Ti2WIn (P4/mmm)

Ti2WIn was built from Ti2WAl (P4/mmm) by replacing Al by In.

Our DFT code relaxed the cell in r2SCAN, with our DFT code's soft PAW datasets, plane waves to 500 eV, Gaussian smearing of 0.1 eV. A copy was also relaxed with the hybrid HSE06 (our DFT code).

Computing times, on virtual CPUs of a shared AMD EPYC server
Method | k-points | One run
r2SCAN (our DFT code) | 12×12×7 | 33 s on 1 CPU
r2SCAN+rVV10 (our DFT code) | 12×12×7 | 17 s on 1 CPU
r2SCAN-L (VASP) | 12×12×7 | not given
HSE06 (our DFT code) | 10×10×6 | 28 s on 4 CPUs
PBEsol+DMFT (w2dynamics) | 16×16×8 | not given
One run is the wall time to compute the 4-atom cell from scratch, at fixed geometry with those k-points, plus any analysis of its bands, orbitals and charges, which differs between methods. DMFT's k-points and times are for primitive cells, which can have fewer atoms, and one run covers its bands and all the iterations of its loop.

The plasma energy is the unscreened one, from the bands' slopes on the Fermi surface, which was sampled on a fine grid of its own, and not on the k-mesh. It is not the plasmon's energy, which is shifted by transitions between bands. Among metals that have been measured, Drude fits to optical data mostly come within 10% of such values for simple and noble metals. They are up to about 40% lower for transition metals and their compounds, and lower still for strongly correlated ones. The mean over directions is a root mean square. Spin-orbit coupling can matter with W: in tests on metals with 5d elements, it lowered the plasma energy by 5% typically and 17% at most. The resistivity is only the part that phonons cause in a perfect, ordered crystal, by the Boltzmann equation with harmonic phonons and no thermal expansion. In tests, half of 74 compounds measured 1.1 to 2 times r2SCAN's value, or 1.2 to 2.1 times PBEsol's, in part from their defects. A quarter measured more, carbides often several times as much, and a few about a third less than was computed. Spin-orbit coupling is left out, and can matter with W: in tests with Ta, W, Re, Ir and Pt, leaving it out put the resistivity 4 to 36% low. The mean over directions is the inverse of the mean conductivity, and is near a polycrystal's value. HSE06 tends to make a metal's bands too wide and its moments too large, so a GGA is often nearer to measurement.

data_Ti2WIn
_symmetry_space_group_name_H-M 'P4/mmm'
_symmetry_Int_Tables_number 123
_cell_length_a 3.293
_cell_length_b 3.293
_cell_length_c 6.419
_cell_angle_alpha 90
_cell_angle_beta 90
_cell_angle_gamma 90
loop_
_atom_site_label
_atom_site_fract_x
_atom_site_fract_y
_atom_site_fract_z
In1 0.5 0.5 0.5
Ti1 0 0 0.221
W1 0.5 0.5 0

Property | r2SCAN | HSE06
Formation energy (eV/atom) | −0.226 | −0.208
Volume per atom (Å³) | 17.41 | 17.29
Resistivity from phonons at 300 K (mean over directions), in μΩ cm | 33.3 | n/a
Drude plasma energy (mean over directions), in eV | 3.75 | n/a

It has no band gap in r2SCAN, and the states at the Fermi level are mainly Ti d. It has none in HSE06 either. Dynamical mean-field theory (PBEsol+DMFT in w2dynamics; U = 3.7 eV and J = 0.57 eV on Ti d) describes the paramagnet at 600 K. Such results depend on U and J. The paramagnet is a Fermi liquid. It has a mass enhancement of 1.1 and no large unscreened d moment.

At 0 K, r2SCAN finds no imaginary vibration in a supercell of 128 atoms.